Computed properties of V2PtAl2 (I4/mmm)

This crystal was derived from V2NiAl2 (I4/mmm) by replacing Ni by Pt.

The geometry is from r2SCAN (our DFT code, 500 eV cutoff) under symmetry constraints. Single-point runs followed with PBEsol+SOC (VASP). Values from the hybrid HSE06 (our DFT code) and PBEsol (our DFT code) follow a separate relaxation.

Computing times, on virtual CPUs of a shared AMD EPYC server
Method | k-points | One run
r2SCAN (our DFT code) | 11×11×11 | 46 s on 1 CPU
r2SCAN (VASP) | 11×11×11 | not given
PBEsol (our DFT code) | 11×11×11 | 25 s on 1 CPU
PBEsol+SOC (VASP) | 11×11×11 | not given
r2SCAN (our DFT code, second run) | 11×11×11 | 31 s on 1 CPU
HSE06 (our DFT code) | 9×9×9 | 41 s on 4 CPUs
PBEsol+DMFT (w2dynamics) | 14×14×14 | not given
One run is the wall time to compute the 5-atom cell from scratch, at fixed geometry with those k-points, plus any analysis of its bands, orbitals and charges, which differs between methods. DMFT's k-points and times are for primitive cells, which can have fewer atoms, and one run covers its bands and all the iterations of its loop.

HSE06 tends to make a metal's bands too wide and its moments too large, so a GGA is often nearer to measurement. The density of states is a broadened average over interpolated bands, and can be 20% or more from the value at the Fermi level itself.

The crystal is tetragonal (I4/mmm). Its primitive cell in POSCAR format:
V2PtAl2
1.0
0 -3.1258 0
-3.1258 0 0
1.5629 -1.5629 -7.2135
Al V Pt
2 2 1
Direct
0.3983 0.6017 0.2034
0.6017 0.3983 0.7966
0.2129 0.7871 0.5743
0.7871 0.2129 0.4257
0 0 0

At 0 K, r2SCAN finds no imaginary vibration at the zone centre.

Formation energy (eV/atom): r2SCAN gives −0.599, HSE06 gives −0.684, PBEsol gives −0.552
Volume per atom (Å³): r2SCAN gives 14.10, HSE06 gives 13.98, PBEsol gives 13.94
Bulk modulus (GPa): HSE06 gives 183, PBEsol gives 177
Density of states at E_F (states/eV per atom): r2SCAN gives 0.48, HSE06 gives 0.34, PBEsol gives 0.52, PBEsol+SOC gives 0.54
Shear modulus (GPa): HSE06 gives 102, PBEsol gives 90
Debye temperature from elasticity (K): HSE06 gives 481, PBEsol gives 453
Highest phonon at Γ (cm⁻¹): r2SCAN gives 380, HSE06 gives 392, PBEsol gives 378

It has no band gap in r2SCAN, and the states at the Fermi level are mainly V d. It has none in HSE06 either. Dynamical mean-field theory (PBEsol+DMFT in w2dynamics; U = 4.9 eV and J = 0.64 eV on V d) describes the paramagnet at 600 K. Such results depend on U and J. The paramagnet is a Fermi liquid. It has a mass enhancement of 1.2 and no large unscreened d moment.